Relaxed structures: Mg3YPd4

In Mg3YPd4, every Pd atom was replaced by Cu, Zn or Au. Each began in the structure of Mg3YPd4, and the atoms and the lattice relaxed within its symmetry.

Mg3YPd4 (P4/mmm), relaxed in OFR2 (VASP):
{"group": "P4/mmm", "cell": {"a": 4.629, "c": 6.332}, "sites": [["Mg", "1b", 0, 0, 0.5], ["Mg", "1c", 0.5, 0.5, 0], ["Mg", "1d", 0.5, 0.5, 0.5], ["Pd", "4i", 0, 0.5, 0.2661], ["Y", "1a", 0, 0, 0]]}

Mg3YCu4 (P4/mmm), relaxed in PBEsol (our DFT code):
{"group": "P4/mmm", "cell": {"a": 4.544, "c": 6.419}, "sites": [["Cu", "4i", 0, 0.5, 0.2719], ["Mg", "1b", 0, 0, 0.5], ["Mg", "1c", 0.5, 0.5, 0], ["Mg", "1d", 0.5, 0.5, 0.5], ["Y", "1a", 0, 0, 0]]}

Mg3YCu4 (P4/mmm), relaxed in OFR2 (VASP):
{"group": "P4/mmm", "cell": {"a": 4.529, "c": 6.42}, "sites": [["Cu", "4i", 0, 0.5, 0.2736], ["Mg", "1b", 0, 0, 0.5], ["Mg", "1c", 0.5, 0.5, 0], ["Mg", "1d", 0.5, 0.5, 0.5], ["Y", "1a", 0, 0, 0]]}

Mg3YZn4 (P4/mmm), unstable to distortion according to a learned potential, relaxed in PBEsol (our DFT code):
{"group": "P4/mmm", "cell": {"a": 4.577, "c": 7.004}, "sites": [["Mg", "1b", 0, 0, 0.5], ["Mg", "1c", 0.5, 0.5, 0], ["Mg", "1d", 0.5, 0.5, 0.5], ["Y", "1a", 0, 0, 0], ["Zn", "4i", 0, 0.5, 0.2638]]}

Mg3YZn4 (P4/mmm), unstable to distortion according to a learned potential, relaxed in OFR2 (VASP):
{"group": "P4/mmm", "cell": {"a": 4.567, "c": 6.982}, "sites": [["Mg", "1b", 0, 0, 0.5], ["Mg", "1c", 0.5, 0.5, 0], ["Mg", "1d", 0.5, 0.5, 0.5], ["Y", "1a", 0, 0, 0], ["Zn", "4i", 0, 0.5, 0.2658]]}

Mg3YAu4 (P4/mmm), relaxed in PBEsol (our DFT code):
{"group": "P4/mmm", "cell": {"a": 4.707, "c": 6.779}, "sites": [["Au", "4i", 0, 0.5, 0.2673], ["Mg", "1b", 0, 0, 0.5], ["Mg", "1c", 0.5, 0.5, 0], ["Mg", "1d", 0.5, 0.5, 0.5], ["Y", "1a", 0, 0, 0]]}

Mg3YAu4 (P4/mmm), relaxed in OFR2 (VASP):
{"group": "P4/mmm", "cell": {"a": 4.693, "c": 6.78}, "sites": [["Au", "4i", 0, 0.5, 0.2687], ["Mg", "1b", 0, 0, 0.5], ["Mg", "1c", 0.5, 0.5, 0], ["Mg", "1d", 0.5, 0.5, 0.5], ["Y", "1a", 0, 0, 0]]}

Mg3YAu4 (P4/mmm), held on the lattice of Mg3YPd4, relaxed in r2SCAN (our DFT code):
{"group": "P4/mmm", "cell": {"a": 4.659, "c": 6.377}, "sites": [["Au", "4i", 0, 0.5, 0.2674], ["Mg", "1b", 0, 0, 0.5], ["Mg", "1c", 0.5, 0.5, 0], ["Mg", "1d", 0.5, 0.5, 0.5], ["Y", "1a", 0, 0, 0]]}

Mg3YAu4 (P4/mmm), held on the lattice of Mg3YPd4, relaxed in PBEsol (our DFT code):
{"group": "P4/mmm", "cell": {"a": 4.633, "c": 6.328}, "sites": [["Au", "4i", 0, 0.5, 0.2662], ["Mg", "1b", 0, 0, 0.5], ["Mg", "1c", 0.5, 0.5, 0], ["Mg", "1d", 0.5, 0.5, 0.5], ["Y", "1a", 0, 0, 0]]}

Mg3YAu4 (P4/mmm), held on the lattice of Mg3YPd4, relaxed in OFR2 (VASP):
{"group": "P4/mmm", "cell": {"a": 4.629, "c": 6.332}, "sites": [["Au", "4i", 0, 0.5, 0.2672], ["Mg", "1b", 0, 0, 0.5], ["Mg", "1c", 0.5, 0.5, 0], ["Mg", "1d", 0.5, 0.5, 0.5], ["Y", "1a", 0, 0, 0]]}
